Crystal record: Ba2YSnO6 (Fm-3m)

The starting structure is a calculated one from the Open Quantum Materials Database.

Structure relaxed by PBEsol in our DFT code. Relaxed separately: the machine-learned potential MACE-MPA-0, the hybrid HSE06 (our DFT code) and the hybrid HISS (our DFT code).

Computing times, on virtual CPUs of a shared AMD EPYC server
Method | k-points | One run
PBEsol (our DFT code) | 7×7×7 | 20 s on 1 CPU
r2SCAN (our DFT code) | 7×7×7 | 14 s on 1 CPU
OFR2 (VASP) | 7×7×7 | not given
HSE06 (our DFT code) | 7×7×7 | 40 s on 6 CPUs
HISS (our DFT code) | 7×7×7 | 36 s on 6 CPUs
MACE-MPA-0 | n/a | under 1 s on 1 CPU
One run is the wall time to compute the 10-atom cell from scratch, at fixed geometry with those k-points, plus any analysis of its bands, orbitals and charges, which differs between methods.

HSE06 tends to make a metal's bands too wide and its moments too large, so a GGA is often nearer to measurement. HISS tends to make a metal's bands too wide and its moments too large, so a GGA is often nearer to measurement. HISS is a doubly range-separated hybrid on PBE, with exact exchange only at middle range. The density of states is a broadened average over interpolated bands, and can be 20% or more from the value at the Fermi level itself.

Property | PBEsol | MACE-MPA-0 | HSE06 | HISS
Formation energy (eV/atom) | −2.588 | −2.651 | −2.484 | n/a
Bulk modulus (GPa) | 127 | 108 | 132 | 141
Density of states within 0.4 eV of E_F (states/eV per atom) | 0.78 | n/a | 0.62 | 0.63
Shear modulus (GPa) | 61 | 51 | 62 | 63

At 0 K, PBEsol finds it unstable, with imaginary vibration at the zone centre (down to 76i cm⁻¹).

The crystal is cubic (Fm-3m). Its primitive cell in POSCAR format:
Ba2YSnO6
1.0
0 4.2502 4.2502
4.2502 0 4.2502
4.2502 4.2502 0
O Y Sn Ba
6 1 1 2
Direct
0.7415 0.2585 0.2585
0.2585 0.7415 0.7415
0.2585 0.7415 0.2585
0.7415 0.2585 0.7415
0.2585 0.2585 0.7415
0.7415 0.7415 0.2585
0 0 0
0.5 0.5 0.5
0.25 0.25 0.25
0.75 0.75 0.75